Monoclinic Ta3NbAl4 from first principles

This crystal was modelled from TiAl (Pnma) by replacing 25% of the Ti by Nb in an ordered pattern, then replacing Ti by Ta.

Method
r2SCAN: meta-GGA DFT, gave the structure
HSE06: hybrid DFT, relaxed for itself
PBEsol: plane-wave DFT, relaxed for itself

Computing times, on virtual CPUs of a shared AMD EPYC server
Method | k-points | One run
r2SCAN | 7×8×6 | 1.7 min on 1 CPU
PBEsol | 7×8×6 | 74 s on 1 CPU
r2SCAN+rVV10 | 7×8×6 | 75 s on 1 CPU
HSE06 | 6×7×5 | 74 s on 4 CPUs
HSE12+SOC | 6×7×5 | 3.9 min on 16 CPUs
One run is the wall time to compute the 8-atom cell from scratch, at fixed geometry with those k-points, plus any analysis of its bands, orbitals and charges, which differs between methods.

HSE06 tends to make a metal's bands too wide and its moments too large, so a GGA is often nearer to measurement. The density of states is a broadened average over interpolated bands, and can be 20% or more from the value at the Fermi level itself.

Structure
The crystal is monoclinic (Pm). Its primitive cell in JSON:
{"lattice_angstrom": [[5.2106, 0.0, -0.0651], [0.0, 4.6249, 0.0], [-0.0694, 0.0, 5.5184]], "species": ["Al", "Al", "Al", "Al", "Nb", "Ta", "Ta", "Ta"], "fractional": [[0.5956, 0.25, 0.1246], [0.4026, 0.75, 0.8734], [0.9132, 0.75, 0.6134], [0.0892, 0.25, 0.3886], [0.6011, 0.25, 0.6245], [0.3997, 0.75, 0.3718], [0.8937, 0.75, 0.1087], [0.1047, 0.25, 0.8951]]}

Stability
At 0 K, r2SCAN finds no imaginary vibration at the zone centre.

Properties
Formation energy (eV/atom): r2SCAN gives −0.249, HSE06 gives −0.282, PBEsol gives −0.198
Volume per atom (Å³): r2SCAN gives 16.62, HSE06 gives 16.62, PBEsol gives 16.43
Bulk modulus (GPa): PBEsol gives 160
Density of states at E_F (states/eV per atom): r2SCAN gives 0.47, HSE06 gives 0.35, PBEsol gives 0.50

It has no band gap in r2SCAN, and the states at the Fermi level are mainly Ta d and Nb d. It has none in HSE06 or HSE12+SOC either.